Relaxed structures from a DFT study of interstitial B in Y2O3 (Ia-3)

They can include metastable forms and reference structures, such as a clean host or a free molecule. Learned potentials proposed many of the starting structures, and made any amorphous part.

A periodic cell (BO96Y64, charge -1), relaxed in r2SCAN:
161
Lattice="-10.6087 -10.6087 0 -10.6087 0 -10.6087 0 -10.6087 -10.6087" pbc="T T T"
O -12.07 -12.001 -20.226
O -14.862 -14.416 -19.868
O -17.257 -16.949 -19.792
Y -13.606 -15.91 -18.565
Y -12.955 -10.642 -18.644
Y -15.903 -13.25 -18.248
Y -10.576 -7.942 -18.172
O -17.249 -14.837 -17.437
O -14.553 -11.653 -17.421
O -9.232 -9.614 -17.411
O -16.947 -19.723 -17.297
O -14.86 -17.401 -17.296
O -11.683 -12.118 -17.309
O -19.473 -17.222 -17.237
O -12.258 -9.308 -17.098
O -14.407 -14.527 -16.978
Y -10.702 -10.55 -15.974
Y -13.271 -18.218 -15.908
Y -21.017 -16.081 -15.914
Y -15.906 -15.902 -15.924
Y -10.614 -15.9 -15.902
Y -18.551 -13.603 -15.929
Y -13.277 -12.91 -15.921
Y -15.906 -10.612 -15.911
Y -5.352 -10.588 -15.906
Y -8.082 -8.162 -15.902
B -10.374 -7.787 -15.038
O -14.45 -19.841 -14.873
O -17.329 -17.28 -14.896
O -12.112 -14.529 -14.878
O -9.145 -11.938 -14.885
O -14.418 -9.243 -14.868
O -11.65 -17.402 -14.541
O -16.953 -14.43 -14.542
O -14.884 -12.101 -14.531
O -14.522 -16.956 -14.423
O -19.805 -14.829 -14.426
O -9.234 -14.841 -14.408
O -12.022 -11.653 -14.436
O -6.792 -9.527 -14.419
O -9.957 -9.154 -14.384
O -11.67 -7.156 -14.419
Y -15.933 -18.563 -13.624
Y -10.634 -13.233 -13.621
Y -18.27 -15.981 -13.303
Y -12.921 -15.907 -13.267
Y -8.36 -10.595 -13.251
Y -3.001 -10.612 -13.272
Y -13.59 -10.599 -13.244
Y -12.9 -5.34 -13.242
Y -10.608 -18.566 -12.931
Y -15.928 -13.275 -12.922
Y -5.308 -13.257 -12.92
Y -10.54 -7.892 -12.606
O -11.984 -20.178 -12.126
O -9.231 -16.954 -12.14
O -14.539 -14.872 -12.1
O -17.29 -11.654 -12.1
O -6.717 -11.637 -12.142
O -11.67 -14.403 -12.002
O -20.164 -12.116 -11.996
O -9.595 -12.082 -11.985
O -12.007 -9.597 -11.996
O -14.875 -9.106 -11.975
O -4.261 -9.121 -12.006
O -6.343 -6.816 -11.977
O -11.638 -3.826 -11.974
O -9.189 -6.262 -11.908
O -12.11 -17.291 -11.676
O -17.415 -14.548 -11.657
O -3.826 -11.986 -11.651
O -6.788 -14.529 -11.649
O -14.424 -11.987 -11.649
O -9.072 -9.234 -11.551
O -12.108 -6.651 -11.545
Y -7.961 -18.219 -10.63
Y -15.914 -15.906 -10.616
Y -10.62 -15.919 -10.628
Y -13.268 -13.604 -10.606
Y -18.556 -12.923 -10.607
Y -7.972 -12.9 -10.63
Y -15.92 -10.611 -10.605
Y -10.628 -10.632 -10.55
Y -5.327 -10.59 -10.637
Y -13.277 -8.323 -10.561
Y -2.641 -8.3 -10.621
Y -15.885 -5.319 -10.64
Y -13.249 -2.993 -10.625
Y -7.912 -7.578 -10.531
Y -10.6 -5.251 -10.517
O -9.16 -14.495 -9.643
O -17.412 -9.225 -9.575
O -14.421 -6.682 -9.557
O -3.801 -6.684 -9.569
O -12.119 -11.996 -9.529
O -6.779 -9.224 -9.537
O -9.092 -3.908 -9.509
O -9.573 -17.4 -9.301
O -6.356 -12.097 -9.257
O -1.035 -9.113 -9.258
O -14.873 -14.419 -9.227
O -16.945 -12.104 -9.227
O -3.942 -9.57 -9.159
O -11.653 -9.121 -9.18
O -9.56 -6.79 -9.16
O -11.993 -14.875 -9.129
O -9.232 -11.67 -9.086
O -14.546 -9.575 -9.09
O -6.66 -6.332 -9.076
O -11.99 -4.218 -9.073
O -9.218 -1.031 -9.126
Y -10.616 -13.291 -8.278
Y -15.936 -7.951 -8.288
Y -5.278 -7.959 -8.291
Y -10.592 -2.62 -8.282
Y -8.224 -15.837 -8.078
Y -7.609 -10.608 -7.951
Y -18.214 -10.592 -7.941
Y -12.933 -10.621 -7.915
Y -8.289 -5.294 -7.907
Y -2.98 -5.309 -7.949
Y -10.609 -7.958 -7.574
Y -5.301 -2.65 -7.6
O -14.54 -11.662 -6.76
O -9.226 -9.57 -6.786
O -11.988 -6.344 -6.79
O -1.362 -6.323 -6.797
O -6.676 -4.252 -6.768
O -9.519 -14.431 -6.7
O -11.661 -12.122 -6.66
O -6.34 -9.109 -6.675
O -4.252 -6.8 -6.682
O -9.56 -3.798 -6.66
O -6.793 -11.976 -6.359
O -12.106 -9.242 -6.314
O -9.114 -6.677 -6.305
O -3.81 -3.933 -6.346
O -6.798 -1.381 -6.344
Y -2.619 -7.676 -5.36
Y -13.248 -12.966 -5.28
Y -10.607 -10.627 -5.293
Y -7.949 -8.307 -5.294
Y -5.282 -5.31 -5.296
Y -7.963 -2.971 -5.286
O -9.107 -11.984 -4.272
O -6.78 -6.683 -4.268
O -1.455 -4.04 -4.249
O -9.568 -9.123 -3.93
O -6.344 -3.809 -3.922
O -4.265 -1.499 -3.922
O -11.989 -11.692 -3.803
O -6.679 -9.566 -3.807
O -3.883 -6.362 -3.82
Y -10.594 -13.299 -3.006
Y -5.285 -7.958 -3.008
Y -8.299 -10.62 -2.656
Y -7.608 -5.301 -2.661
O -3.897 -4.268 -1.535
O -6.34 -6.789 -1.408
O -9.107 -9.23 -1.066
Y -10.591 -10.598 -0.007

A periodic cell (BO96Y64, atomic moments summing to 0.6 μB), relaxed in r2SCAN:
161
Lattice="-10.6087 -10.6087 0 -10.6087 0 -10.6087 0 -10.6087 -10.6087" pbc="T T T"
O -12.079 -11.962 -20.179
O -14.867 -14.412 -19.839
O -17.279 -16.954 -19.715
B -9.735 -10.358 -18.764
Y -13.601 -15.898 -18.561
Y -12.891 -10.56 -18.586
Y -10.642 -8.013 -18.361
Y -15.921 -13.25 -18.225
O -9.147 -9.95 -17.459
O -17.305 -14.869 -17.405
O -14.543 -11.639 -17.416
O -16.879 -19.695 -17.279
O -14.851 -17.392 -17.295
O -11.727 -12.179 -17.236
O -19.73 -17.395 -17.007
O -14.445 -14.54 -16.953
O -12.074 -9.228 -16.933
Y -13.254 -18.216 -15.912
Y -15.93 -15.919 -15.93
Y -18.572 -13.605 -15.911
Y -13.31 -12.935 -15.901
Y -10.673 -10.671 -15.887
Y -7.934 -8.325 -15.919
Y -10.599 -5.341 -15.927
O -14.391 -19.835 -14.851
O -17.443 -17.314 -14.891
O -12.107 -14.54 -14.877
O -9.124 -12.007 -14.866
O -14.418 -9.225 -14.883
O -9.566 -9.131 -14.591
O -11.664 -17.396 -14.544
O -16.956 -14.43 -14.537
O -14.899 -12.083 -14.532
O -11.646 -6.801 -14.539
O -14.557 -16.956 -14.428
O -19.836 -14.87 -14.418
O -9.221 -14.878 -14.419
O -11.999 -11.677 -14.398
O -6.677 -9.579 -14.435
Y -15.928 -18.568 -13.617
Y -10.607 -13.282 -13.605
Y -18.227 -15.91 -13.269
Y -12.943 -15.893 -13.277
Y -13.595 -10.597 -13.28
Y -8.299 -10.627 -13.274
Y -12.902 -5.301 -13.263
Y -2.978 -10.613 -13.234
Y -10.622 -18.538 -12.924
Y -5.298 -13.268 -12.914
Y -15.923 -13.247 -12.929
Y -10.595 -7.957 -12.936
O -12.008 -20.12 -12.102
O -9.23 -16.949 -12.101
O -14.565 -14.857 -12.109
O -6.691 -11.669 -12.118
O -17.284 -11.64 -12.09
O -11.968 -9.561 -12.116
O -9.228 -6.34 -12.106
O -11.669 -14.406 -11.998
O -9.567 -12.108 -11.993
O -4.339 -9.154 -12.027
O -14.828 -9.1 -12.001
O -6.346 -6.778 -11.997
O -11.649 -3.805 -11.977
O -20.174 -12.055 -11.873
O -12.131 -17.243 -11.691
O -17.452 -14.501 -11.651
O -6.79 -14.54 -11.65
O -14.392 -11.988 -11.686
O -9.107 -9.23 -11.683
O -12.075 -6.678 -11.658
O -3.816 -11.987 -11.64
Y -15.839 -10.598 -10.66
Y -2.781 -8.207 -10.693
Y -7.974 -18.247 -10.573
Y -10.616 -15.904 -10.626
Y -13.258 -13.605 -10.616
Y -18.547 -12.905 -10.595
Y -7.96 -12.924 -10.613
Y -10.597 -10.615 -10.62
Y -5.326 -10.614 -10.602
Y -13.22 -8.292 -10.616
Y -7.963 -7.606 -10.616
Y -10.601 -5.286 -10.61
Y -5.336 -5.272 -10.6
Y -13.255 -2.977 -10.605
Y -10.654 -21.025 -10.503
O -9.118 -14.527 -9.569
O -12.096 -11.989 -9.57
O -17.261 -9.209 -9.62
O -6.838 -9.228 -9.566
O -14.389 -6.669 -9.575
O -3.883 -6.642 -9.576
O -9.131 -3.865 -9.542
O -9.578 -17.352 -9.254
O -16.873 -12.121 -9.253
O -1.338 -8.855 -9.307
O -14.858 -14.418 -9.233
O -6.368 -12.11 -9.231
O -11.619 -9.114 -9.237
O -9.57 -6.775 -9.233
O -11.99 -14.867 -9.126
O -9.235 -11.653 -9.119
O -14.488 -9.566 -9.121
O -4 -9.568 -9.12
O -6.712 -6.333 -9.128
O -11.99 -4.257 -9.111
O -9.161 -0.995 -8.733
Y -10.605 -13.271 -8.305
Y -5.331 -7.956 -8.302
Y -15.849 -7.916 -8.33
Y -10.67 -2.671 -8.24
Y -8.311 -15.927 -7.966
Y -17.867 -10.597 -7.971
Y -12.886 -10.609 -7.955
Y -7.624 -10.609 -7.955
Y -8.307 -5.292 -7.951
Y -2.987 -5.326 -7.968
Y -10.599 -7.95 -7.609
Y -5.245 -2.688 -7.586
O -14.494 -11.653 -6.79
O -9.233 -9.567 -6.789
O -11.98 -6.34 -6.802
O -1.38 -6.343 -6.807
O -6.67 -4.267 -6.801
O -9.564 -14.448 -6.682
O -11.62 -12.104 -6.674
O -6.366 -9.109 -6.68
O -4.264 -6.804 -6.689
O -9.568 -3.817 -6.669
O -6.811 -11.986 -6.344
O -12.091 -9.225 -6.343
O -9.109 -6.681 -6.347
O -3.78 -3.94 -6.341
O -6.686 -1.402 -6.308
Y -13.216 -12.93 -5.294
Y -15.844 -10.626 -5.258
Y -10.599 -10.603 -5.288
Y -5.31 -10.596 -5.316
Y -7.958 -8.3 -5.294
Y -2.639 -7.608 -5.32
Y -10.604 -5.306 -5.297
Y -5.297 -5.315 -5.299
Y -7.942 -2.99 -5.308
O -6.79 -6.684 -4.259
O -1.455 -3.93 -4.252
O -9.105 -11.986 -4.219
O -9.573 -9.105 -3.923
O -6.34 -3.814 -3.926
O -4.221 -1.508 -3.913
O -11.966 -11.657 -3.791
O -6.685 -9.561 -3.797
O -3.915 -6.344 -3.81
Y -10.588 -13.246 -2.953
Y -5.3 -7.95 -2.995
Y -8.311 -10.589 -2.619
Y -7.608 -5.314 -2.644
O -3.914 -4.261 -1.491
O -6.347 -6.807 -1.369
O -9.126 -9.195 -1.065
Y -5.303 -5.301 -0.007

A periodic cell (BO96Y64, charge +2, atomic moments summing to 0.5 μB), relaxed in r2SCAN:
161
Lattice="-10.6087 -10.6087 0 -10.6087 0 -10.6087 0 -10.6087 -10.6087" pbc="T T T"
Y -21.204 -21.214 -21.204
O -12.097 -11.974 -20.15
O -17.25 -16.913 -19.828
O -14.856 -14.418 -19.842
Y -12.928 -10.615 -18.564
Y -13.596 -15.915 -18.541
Y -15.882 -13.239 -18.224
Y -10.62 -7.984 -18.245
O -17.265 -14.81 -17.428
O -14.522 -11.64 -17.384
O -9.183 -9.547 -17.379
O -16.834 -19.841 -17.318
O -14.849 -17.411 -17.28
O -11.653 -12.107 -17.283
O -14.418 -14.536 -16.946
O -12.068 -9.229 -16.932
O -9.677 -7.066 -16.173
Y -18.338 -18.889 -16.05
Y -10.615 -10.698 -15.975
Y -13.262 -18.231 -15.894
Y -15.936 -15.935 -15.936
Y -10.611 -15.911 -15.891
Y -18.544 -13.602 -15.905
Y -13.275 -12.933 -15.891
Y -15.927 -10.624 -15.895
B -10.343 -7.687 -15.157
O -14.422 -9.246 -14.874
O -14.435 -19.851 -14.843
O -17.406 -17.297 -14.836
O -12.097 -14.527 -14.845
O -9.095 -11.913 -14.845
O -9.82 -8.837 -14.589
O -11.447 -7.062 -14.582
O -11.651 -17.404 -14.518
O -19.898 -14.878 -14.454
O -16.986 -14.433 -14.533
O -14.867 -12.114 -14.517
O -6.743 -9.546 -14.451
O -14.544 -16.961 -14.411
O -9.224 -14.846 -14.394
O -11.968 -11.636 -14.421
Y -15.908 -18.557 -13.581
Y -10.608 -13.261 -13.578
Y -18.256 -15.922 -13.262
Y -12.923 -15.918 -13.251
Y -13.607 -10.623 -13.247
Y -8.255 -10.637 -13.206
Y -2.988 -10.604 -13.237
Y -12.949 -5.276 -13.173
Y -10.607 -18.567 -12.905
Y -15.924 -13.274 -12.912
Y -5.296 -13.255 -12.903
Y -10.65 -7.991 -12.569
O -11.984 -20.174 -12.079
O -9.223 -16.961 -12.073
O -14.542 -14.874 -12.093
O -17.29 -11.661 -12.088
O -6.678 -11.632 -12.11
O -11.65 -14.416 -11.969
O -20.174 -12.103 -11.964
O -9.545 -12.098 -11.969
O -12.01 -9.618 -12.007
O -14.87 -9.129 -11.975
O -4.264 -9.11 -11.968
O -6.367 -6.797 -11.976
O -9.251 -6.341 -12.042
O -11.649 -3.812 -11.951
O -17.429 -14.547 -11.658
O -12.097 -17.29 -11.634
O -6.769 -14.527 -11.643
O -14.42 -11.997 -11.646
O -3.812 -11.982 -11.629
O -9.105 -9.251 -11.637
O -12.137 -6.682 -11.615
Y -7.94 -18.226 -10.61
Y -10.611 -15.916 -10.596
Y -13.273 -13.612 -10.603
Y -18.558 -12.925 -10.599
Y -7.934 -12.918 -10.599
Y -15.914 -10.621 -10.596
Y -5.291 -10.6 -10.585
Y -2.656 -8.291 -10.604
Y -7.929 -7.595 -10.566
Y -15.868 -5.313 -10.634
Y -5.316 -5.302 -10.613
Y -13.252 -2.969 -10.571
Y -10.614 -10.668 -10.543
Y -13.315 -8.34 -10.537
Y -10.599 -5.266 -10.542
O -9.108 -14.523 -9.601
O -17.401 -9.228 -9.563
O -6.801 -9.231 -9.555
O -3.829 -6.688 -9.566
O -12.1 -12.009 -9.532
O -14.409 -6.686 -9.544
O -9.108 -3.926 -9.534
O -14.879 -14.428 -9.228
O -16.95 -12.118 -9.222
O -6.338 -12.095 -9.228
O -11.643 -9.13 -9.206
O -1.04 -9.106 -9.206
O -9.572 -6.801 -9.207
O -9.528 -17.368 -9.133
O -11.987 -14.882 -9.1
O -9.222 -11.677 -9.088
O -14.54 -9.581 -9.082
O -3.922 -9.564 -9.099
O -6.689 -6.343 -9.1
O -11.979 -4.242 -9.083
O -9.226 -1.043 -9.098
Y -10.609 -13.278 -8.309
Y -5.32 -7.963 -8.3
Y -15.942 -7.926 -8.279
Y -10.591 -2.652 -8.283
Y -8.135 -15.845 -8.076
Y -18.193 -10.632 -7.964
Y -3.019 -5.305 -7.975
Y -12.919 -10.621 -7.922
Y -7.61 -10.61 -7.936
Y -8.296 -5.309 -7.917
Y -10.607 -7.964 -7.583
Y -5.301 -2.668 -7.603
O -14.521 -11.682 -6.768
O -9.224 -9.571 -6.776
O -11.979 -6.352 -6.776
O -1.402 -6.343 -6.791
O -6.673 -4.273 -6.763
O -9.514 -14.51 -6.73
O -6.342 -9.119 -6.668
O -4.285 -6.808 -6.684
O -9.556 -3.796 -6.654
O -11.625 -12.159 -6.649
O -6.795 -11.984 -6.337
O -12.102 -9.254 -6.321
O -9.112 -6.681 -6.318
O -3.792 -3.94 -6.335
O -6.792 -1.406 -6.335
Y -10.735 -15.678 -5.395
Y -2.748 -7.657 -5.372
Y -13.276 -12.911 -5.282
Y -10.597 -10.617 -5.283
Y -7.949 -8.299 -5.287
Y -5.295 -5.295 -5.282
Y -7.944 -2.997 -5.281
Y -5.285 -0.048 -5.279
O -9.108 -12.002 -4.24
O -6.766 -6.68 -4.247
O -1.554 -3.959 -4.197
O -9.559 -9.122 -3.91
O -6.329 -3.812 -3.907
O -4.246 -1.506 -3.897
O -11.982 -11.669 -3.786
O -6.676 -9.565 -3.79
O -3.825 -6.38 -3.816
Y -10.602 -13.243 -2.951
Y -5.296 -7.97 -2.985
Y -8.292 -10.608 -2.635
Y -7.605 -5.303 -2.635
O -3.896 -4.244 -1.506
O -6.333 -6.802 -1.393
O -9.114 -9.231 -1.027

A periodic cell (BO48Y32, charge -1), relaxed in r2SCAN:
81
Lattice="0 0 -10.6087 0 10.6087 0 10.6087 0 0" pbc="T T T"
Y 2.608 3.002 -10.553
Y 5.259 5.288 -10.581
Y 7.91 7.613 -10.558
Y 2.615 8.269 -10.596
Y 5.274 10.592 -10.6
Y 10.582 10.595 -10.571
Y 7.892 2.278 -10.542
Y 10.562 5.34 -10.518
O 3.795 1.36 -9.554
O 6.75 3.912 -9.512
O 1.458 6.691 -9.512
O 9.089 9.222 -9.524
O 9.527 1.481 -9.185
O 0.99 3.817 -9.188
O 6.313 6.764 -9.194
O 4.248 9.07 -9.23
O 6.65 1.008 -9.086
O 3.893 4.246 -9.078
O 1.362 9.529 -9.097
O 9.187 6.37 -9.035
Y 5.292 2.635 -8.277
Y 10.588 7.947 -8.242
Y 2.998 10.571 -7.954
Y 2.283 5.311 -7.924
Y 7.599 5.273 -7.901
Y 8.276 10.593 -7.915
Y 10.599 2.631 -7.589
Y 5.286 7.93 -7.582
O 1.394 1.041 -6.912
O 3.912 6.335 -6.766
O 6.666 9.53 -6.767
O 4.353 1.388 -6.715
O 9.221 4.236 -6.717
O 9.522 9.082 -6.664
O 6.342 3.78 -6.64
O 1.013 6.771 -6.617
O 1.5 3.925 -6.401
O 9.117 1.347 -6.315
O 6.794 6.664 -6.333
O 3.789 9.189 -6.318
Y 2.779 2.364 -5.437
Y 5.314 5.294 -5.263
Y 2.631 7.582 -5.265
Y 7.95 8.261 -5.269
Y 5.292 10.559 -5.262
Y 10.605 10.551 -5.31
Y 7.959 2.962 -5.227
Y 0.033 5.185 -5.186
O 3.93 3.923 -4.265
O 6.782 1.341 -4.222
O 9.115 6.647 -4.228
O 1.474 9.21 -4.218
B 0.947 1.775 -4.001
O 4.227 6.767 -3.891
O 6.333 9.067 -3.89
O 3.925 1.029 -3.796
O 9.427 3.841 -3.805
O 6.664 4.255 -3.762
O 1.362 6.33 -3.76
O 9.199 9.49 -3.79
O 1.381 3.023 -3.728
Y 5.292 2.629 -2.974
Y 10.583 7.935 -2.961
Y 2.93 5.184 -2.659
Y 8.242 5.327 -2.607
Y 2.288 10.597 -2.636
Y 7.63 10.594 -2.624
Y 5.256 7.925 -2.283
Y 10.483 2.76 -2.08
O 3.879 9.55 -1.486
O 9.146 1.02 -1.357
O 6.624 6.352 -1.444
O 6.314 1.468 -1.343
O 4.224 3.767 -1.346
O 1.353 4.361 -1.3
O 9.517 6.822 -1.321
O 1.017 9.109 -1.346
O 1.454 1.393 -1.014
O 3.76 6.64 -1.03
O 6.764 9.215 -1.015
O 8.992 3.987 -0.914

A periodic cell (BO48Y32, charge +3), relaxed in HSE06:
81
Lattice="0 0 -10.6087 0 10.6087 0 10.6087 0 0" pbc="T T T"
Y 7.919 2.286 -10.596
Y 2.704 3.01 -10.584
Y 10.598 5.345 -10.573
Y 7.947 7.639 -10.591
Y 0.005 10.568 -10.58
O 3.835 1.384 -9.578
O 6.8 3.921 -9.587
O 1.513 6.716 -9.605
O 9.126 9.233 -9.548
O 9.575 1.497 -9.229
O 6.347 6.793 -9.248
O 4.274 9.113 -9.243
O 6.702 1.036 -9.126
O 1.116 3.873 -9.068
O 3.956 4.283 -9.148
O 9.24 6.365 -9.103
O 1.391 9.558 -9.115
Y 5.329 2.651 -8.341
Y 0 7.975 -8.332
Y 2.411 5.46 -8.12
Y 7.598 5.313 -7.985
Y 3.022 10.597 -7.983
Y 8.286 10.591 -7.97
Y 10.559 2.611 -7.643
Y 5.329 7.961 -7.626
O 1.429 1.084 -6.789
O 9.21 4.265 -6.796
O 3.945 6.351 -6.793
O 6.705 9.556 -6.789
O 4.346 1.457 -6.718
O 6.331 3.81 -6.702
O 1.096 6.74 -6.743
O 9.592 9.077 -6.678
O 6.819 6.686 -6.358
O 3.825 9.222 -6.36
O 9.14 1.362 -6.347
O 1.038 3.604 -5.644
Y 7.864 2.954 -5.389
Y 10.478 5.561 -5.406
Y 10.603 10.52 -5.384
Y 2.879 2.233 -5.349
Y 5.34 5.332 -5.306
Y 2.688 7.622 -5.298
Y 7.929 8.31 -5.296
Y 5.334 10.556 -5.312
B 0.35 2.983 -4.626
O 6.775 1.367 -4.276
O 3.855 3.919 -4.319
O 9.063 6.673 -4.205
O 1.517 9.311 -4.244
O 9.85 3.588 -4.053
O 0.858 1.829 -4.048
O 1.332 6.386 -3.857
O 4.251 6.786 -3.926
O 6.358 9.11 -3.923
O 3.88 1.049 -3.828
O 6.795 4.23 -3.828
O 9.254 9.573 -3.835
Y 5.339 2.658 -2.99
Y 0.004 7.989 -2.959
Y 2.975 5.302 -2.67
Y 7.621 10.605 -2.655
Y 8.257 5.363 -2.574
Y 2.37 10.557 -2.585
Y 5.31 7.952 -2.315
Y 10.593 2.635 -2.026
O 6.698 6.359 -1.503
O 3.936 9.567 -1.506
O 9.227 1.02 -1.438
O 6.353 1.486 -1.391
O 4.251 3.818 -1.411
O 1.377 4.266 -1.403
O 9.57 6.807 -1.351
O 1.069 9.126 -1.373
O 1.506 1.373 -1.058
O 9.113 3.937 -1.05
O 3.815 6.679 -1.067
O 6.799 9.228 -1.056
Y 5.321 5.307 -0.033
Y 2.689 8.312 -0.017
Y 5.327 10.601 -0.002

A periodic cell (BO48Y32, charge +1), relaxed in HSE06:
81
Lattice="0 0 -10.6087 0 10.6087 0 10.6087 0 0" pbc="T T T"
Y 5.3 0.004 -10.606
Y 2.696 3.021 -10.599
Y 0.013 5.352 -10.586
Y 7.961 7.624 -10.607
Y 7.909 2.281 -10.549
Y 10.601 10.548 -10.542
O 3.818 1.39 -9.559
O 1.467 6.736 -9.614
O 6.803 3.927 -9.547
O 9.114 9.215 -9.535
O 1.037 3.817 -9.307
O 9.578 1.493 -9.201
O 3.972 4.276 -9.179
O 6.369 6.797 -9.243
O 4.264 9.129 -9.234
O 6.671 1.039 -9.102
O 9.238 6.355 -9.109
O 1.385 9.56 -9.084
Y 5.292 2.664 -8.306
Y 0.005 7.947 -8.292
Y 2.423 5.402 -8.067
Y 7.631 5.313 -7.955
Y 3.006 0.013 -7.945
Y 8.287 10.602 -7.946
Y 0.06 2.682 -7.598
Y 5.338 7.982 -7.624
O 9.261 4.257 -6.753
O 3.981 6.399 -6.802
O 6.691 9.57 -6.76
O 1.388 1.047 -6.739
O 4.272 1.509 -6.689
O 6.347 3.819 -6.696
O 1.107 6.829 -6.704
O 9.551 9.092 -6.674
O 1.753 4.017 -6.647
O 9.101 1.351 -6.355
O 6.819 6.686 -6.36
O 3.826 9.248 -6.359
Y 2.665 2.444 -5.392
Y 7.885 2.944 -5.375
Y 0.164 5.285 -5.406
Y 10.568 10.532 -5.368
Y 5.273 0.001 -5.294
Y 5.327 5.333 -5.31
Y 2.695 7.64 -5.311
Y 7.949 8.268 -5.286
B 0.202 2.853 -4.464
O 6.755 1.371 -4.266
O 3.856 3.962 -4.271
O 9.168 6.579 -4.271
O 1.499 9.294 -4.255
O 0.695 1.668 -3.881
O 9.667 3.413 -3.864
O 4.281 6.807 -3.926
O 6.349 9.122 -3.914
O 3.821 1.102 -3.824
O 6.762 4.239 -3.84
O 1.416 6.371 -3.844
O 9.228 9.526 -3.815
Y 5.298 2.658 -3.011
Y 0.014 7.934 -3.008
Y 3.002 5.31 -2.658
Y 8.291 5.326 -2.629
Y 2.326 10.582 -2.612
Y 7.61 10.608 -2.648
Y 5.309 7.963 -2.308
Y 10.568 2.614 -1.908
O 1.386 4.276 -1.467
O 6.714 6.354 -1.527
O 3.915 9.583 -1.511
O 9.191 0.983 -1.374
O 6.335 1.491 -1.38
O 4.277 3.829 -1.403
O 9.557 6.805 -1.391
O 1.048 9.109 -1.375
O 1.512 1.344 -1.006
O 9.075 3.945 -1.004
O 3.834 6.694 -1.04
O 6.787 9.231 -1.041
Y 5.343 5.305 -0.026
Y 2.664 8.313 -0.004

A periodic cell (BO48Y32, net moment 1 μB), relaxed in HSE06:
81
Lattice="0 0 -10.6087 0 10.6087 0 10.6087 0 0" pbc="T T T"
Y 2.608 2.967 -10.574
Y 5.256 5.329 -10.606
Y 10.555 0.193 -10.498
O 3.901 1.392 -9.619
O 6.731 3.969 -9.585
O 9.128 9.244 -9.572
O 1.452 6.748 -9.544
O 9.271 1.757 -9.321
O 1.009 3.888 -9.256
O 6.341 6.798 -9.229
O 4.29 9.085 -9.249
O 6.633 1.029 -9.124
O 3.887 4.266 -9.119
O 9.203 6.35 -9.121
O 1.413 9.61 -8.721
Y 5.322 2.681 -8.334
Y 10.531 7.919 -8.24
B 0.838 0.235 -8.143
Y 3.31 0.004 -7.969
Y 8.349 0.043 -7.977
Y 2.268 5.293 -7.958
Y 7.602 5.29 -7.964
Y 10.564 2.587 -7.76
Y 5.335 7.926 -7.587
O 1.432 0.639 -6.846
O 9.211 4.265 -6.808
O 3.904 6.335 -6.795
O 6.696 9.569 -6.796
O 4.289 1.514 -6.67
O 6.34 3.814 -6.695
O 1.026 6.75 -6.669
O 9.501 9.03 -6.616
O 1.472 3.811 -6.398
O 9.137 1.383 -6.32
O 6.779 6.657 -6.34
O 3.896 9.2 -6.309
Y 2.656 2.278 -5.294
Y 7.959 3.002 -5.32
Y 5.277 5.283 -5.314
Y 10.599 5.259 -5.314
Y 2.639 7.611 -5.305
Y 7.931 8.264 -5.282
Y 10.534 10.542 -5.262
Y 5.347 10.595 -5.271
O 6.805 1.379 -4.256
O 3.764 3.894 -4.279
O 9.13 6.669 -4.256
O 1.472 9.205 -4.211
O 1.019 1.477 -3.978
O 9.54 3.813 -3.937
O 4.245 6.775 -3.926
O 6.34 9.114 -3.908
O 3.907 1.03 -3.814
O 6.652 4.256 -3.82
O 1.373 6.333 -3.812
O 9.217 9.53 -3.776
Y 5.276 2.647 -3.01
Y 0.002 7.944 -2.958
Y 8.272 5.321 -2.673
Y 2.979 5.291 -2.649
Y 2.275 10.603 -2.628
Y 7.617 10.608 -2.644
Y 10.587 2.671 -2.328
Y 5.282 7.954 -2.316
O 9.206 1.094 -1.504
O 1.362 4.268 -1.491
O 6.647 6.354 -1.494
O 3.904 9.55 -1.494
O 6.293 1.459 -1.435
O 4.243 3.817 -1.382
O 9.531 6.808 -1.381
O 1.025 9.155 -1.269
O 1.466 1.41 -1.094
O 9.093 3.972 -1.092
O 6.796 9.22 -1.065
O 3.756 6.706 -1.039
Y 7.844 2.402 -0.095
Y 10.585 5.324 -0.018
Y 7.946 7.623 -0.002
Y 2.649 8.296 0
Y 5.338 10.606 -0.041
